Relaxed structures: SiC

A uniaxial stress strained SiC along [0001]. Positive strain is tensile. The atoms and the rest of the lattice relaxed, so that the only stress is the imposed one.

SiC (P3m1), -2% uniaxial strain along [0001], relaxed in PBEsol (Quantum ESPRESSO):
{"group": "P3m1", "cell": {"a": 3.085, "c": 24.675}, "sites": [["C", "1a", 0, 0, 0.2751], ["C", "1a", 0, 0, 0.4752], ["C", "1a", 0, 0, 0.6752], ["C", "1a", 0, 0, 0.8753], ["C", "1b", "1/3", "2/3", 0.0755], ["C", "1b", "1/3", "2/3", 0.3754], ["C", "1b", "1/3", "2/3", 0.7755], ["C", "1c", "2/3", "1/3", 0.1752], ["C", "1c", "2/3", "1/3", 0.5755], ["C", "1c", "2/3", "1/3", 0.9752], ["Si", "1a", 0, 0, 0.1996], ["Si", "1a", 0, 0, 0.3996], ["Si", "1a", 0, 0, 0.5997], ["Si", "1a", 0, 0, 0.7998], ["Si", "1b", "1/3", "2/3", 0.2997], ["Si", "1b", "1/3", "2/3", 0.6998], ["Si", "1b", "1/3", "2/3", 0.9997], ["Si", "1c", "2/3", "1/3", 0.0997], ["Si", "1c", "2/3", "1/3", 0.4997], ["Si", "1c", "2/3", "1/3", 0.8996]]}

SiC (P3m1), -1% uniaxial strain along [0001], relaxed in PBEsol (Quantum ESPRESSO):
{"group": "P3m1", "cell": {"a": 3.081, "c": 24.926}, "sites": [["C", "1a", 0, 0, 0.275], ["C", "1a", 0, 0, 0.475], ["C", "1a", 0, 0, 0.6751], ["C", "1a", 0, 0, 0.8752], ["C", "1b", "1/3", "2/3", 0.0753], ["C", "1b", "1/3", "2/3", 0.3753], ["C", "1b", "1/3", "2/3", 0.7754], ["C", "1c", "2/3", "1/3", 0.1751], ["C", "1c", "2/3", "1/3", 0.5753], ["C", "1c", "2/3", "1/3", 0.975], ["Si", "1a", 0, 0, 0.1997], ["Si", "1a", 0, 0, 0.3998], ["Si", "1a", 0, 0, 0.5998], ["Si", "1a", 0, 0, 0.7999], ["Si", "1b", "1/3", "2/3", 0.2998], ["Si", "1b", "1/3", "2/3", 0.6999], ["Si", "1b", "1/3", "2/3", 0.9999], ["Si", "1c", "2/3", "1/3", 0.0999], ["Si", "1c", "2/3", "1/3", 0.4999], ["Si", "1c", "2/3", "1/3", 0.8998]]}

SiC (P3m1), +2% uniaxial strain along [0001], other dimensions held, relaxed in PBEsol (Quantum ESPRESSO):
{"group": "P3m1", "cell": {"a": 3.078, "c": 25.682}, "sites": [["C", "1a", 0, 0, 0.2747], ["C", "1a", 0, 0, 0.4747], ["C", "1a", 0, 0, 0.6748], ["C", "1a", 0, 0, 0.8749], ["C", "1b", "1/3", "2/3", 0.075], ["C", "1b", "1/3", "2/3", 0.3749], ["C", "1b", "1/3", "2/3", 0.775], ["C", "1c", "2/3", "1/3", 0.1748], ["C", "1c", "2/3", "1/3", 0.575], ["C", "1c", "2/3", "1/3", 0.9747], ["Si", "1a", 0, 0, 0.2001], ["Si", "1a", 0, 0, 0.4001], ["Si", "1a", 0, 0, 0.6002], ["Si", "1a", 0, 0, 0.8002], ["Si", "1b", "1/3", "2/3", 0.0001], ["Si", "1b", "1/3", "2/3", 0.3001], ["Si", "1b", "1/3", "2/3", 0.7002], ["Si", "1c", "2/3", "1/3", 0.1002], ["Si", "1c", "2/3", "1/3", 0.5001], ["Si", "1c", "2/3", "1/3", 0.9001]]}
